Computed properties of PuMn2 (P63/mmc)

PuMn2 was modelled from PuOs2 (P63/mmc) by replacing Os by Mn. Under PBEsol, the cell relaxed in another spin state than its last run found. The relaxed state has a net moment of 9.8 μB per cell, against 1.6, and lies 3.258 eV per cell lower. The last PBEsol run on this cell left a force of 1.11 eV/Å and a stress of 22.6 GPa, so it isn't at rest in the electronic state that this run found. That state may be a false one, with values that are far off.

We optimised the atoms and lattice with plane-wave PBEsol in VASP, keeping the symmetry.

Computing times, on virtual CPUs of a shared Intel Xeon server
Method | k-points | One run
PBEsol (VASP) | 7×7×4 | 9.3 min on 16 CPUs
TASK (VASP) | 7×7×4 | 36 min on 16 CPUs
One run is the wall time to compute the 12-atom cell from scratch, at fixed geometry with those k-points, plus any analysis of its bands, orbitals and charges, which differs between methods.

The formation energy's elemental references include antiferromagnetic fcc Mn. In compounds of U, Np and Pu the orbital moment opposes the spin and is usually the larger, so a spin moment doesn't compare with a measured moment. Several 5f metals to which DFT gives moments, such as δ-Pu and UAl2, really have no magnetic order. Spin-orbit coupling is strong in a 5f shell, and a method leaves it out unless its name or settings say otherwise. Spin-orbit coupling splits 5f bands by about 1 eV, so the gaps, masses and densities of states of a method without it are rough. Energies that count from Pu use its fcc form with parallel spins, and not the stable α phase. PBEsol: Without a Hubbard U, the 5f levels lie too near the Fermi level, and PBEsol's volumes for magnetic 5f compounds are typically 4 to 5% below the measured ones. The density of states is a broadened average over interpolated bands, and can be 20% or more from the value at the Fermi level itself. The spins were started parallel, and another order may lie lower. A review of the runs doubts the spin moment per atom, density of states and formation energy from PBEsol (VASP), as the run may have ended in a false, metastable or unconverged electronic or spin state.

Hexagonal, P63/mmc (No. 194), with a = 5.231 Å, c = 7.235 Å
Mn 2a (0, 0, 0), 6h (0.3336, 0.1668, 1/4)
Pu 4f (1/3, 2/3, 0.061)

Property | PBEsol
Formation energy (eV/atom) | 0.148
Spin moment per atom (μB) | 0.14
Volume per atom (Å³) | 14.29
Density of states within 0.4 eV of E_F (states/eV per atom) | 2.87

It has no band gap in PBEsol, and the states at the Fermi level are mainly Pu f and Mn d. In our DFT code, PBEsol converged to another spin state. r2SCAN in our DFT code has no result, as it didn't converge within the allowed steps. The hybrid HSE12s in our DFT code has no result, as its electronic state failed the program's own checks.

A sample of this composition has been made, with a cell that fits Fd-3m (quoted by Ellinger et al., 1968).

At 0 K, PBEsol in our DFT code finds no imaginary vibration at the zone centre. In PBEsol it is unstable against its elements.